Relaxed structures: SiSn

Films of SiSn with (11-20) faces were cut to different thicknesses. Hydrogen caps every broken bond. The in-plane lattice was held at the bulk's, and all atoms relaxed.

The (11-20) surface of SiSn (P63mc), 8.5 Å film, hydrogen-capped, relaxed in r2SCAN (VASP):
24
Lattice="6.9887 0 0 0 7.3385 0 0 0 22.1923" pbc="T T F"
H 0.557 2.041 6.543
H 4.051 5.298 6.543
H 3.894 1.913 6.736
H 0.4 5.426 6.736
Sn 6.979 1.217 7.946
Sn 3.485 6.122 7.946
Si 4.387 1.206 7.955
Si 0.893 6.133 7.955
Si 0.88 2.446 10.042
Sn 3.49 2.45 10.042
Si 4.374 4.893 10.042
Sn 6.985 4.888 10.042
Si 4.374 1.224 12.15
Sn 6.985 1.219 12.151
Si 0.88 6.115 12.15
Sn 3.49 6.12 12.151
Si 0.893 2.464 14.238
Sn 3.485 2.453 14.246
Si 4.387 4.875 14.238
Sn 6.979 4.886 14.246
H 0.4 1.757 15.456
H 3.894 5.582 15.456
H 4.051 1.628 15.649
H 0.557 5.71 15.649

The (11-20) surface of SiSn (P63mc), 8.5 Å film, hydrogen-capped, relaxed in PBEsol (VASP):
24
Lattice="6.9606 0 0 0 7.3165 0 0 0 22.1923" pbc="T T F"
H 0.563 2.042 6.546
H 4.043 5.275 6.546
H 3.868 1.92 6.736
H 0.388 5.397 6.736
Si 4.369 1.202 7.964
Sn 6.953 1.214 7.952
Si 0.888 6.115 7.964
Sn 3.473 6.102 7.952
Si 0.876 2.438 10.044
Sn 3.477 2.442 10.046
Si 4.356 4.878 10.044
Sn 6.958 4.874 10.046
Si 4.356 1.22 12.148
Sn 6.958 1.216 12.146
Si 0.876 6.096 12.148
Sn 3.477 6.101 12.146
Sn 3.473 2.444 14.24
Si 0.888 2.456 14.228
Si 4.369 4.86 14.228
Sn 6.953 4.873 14.24
H 0.388 1.739 15.456
H 3.868 5.578 15.456
H 4.043 1.616 15.646
H 0.563 5.7 15.646
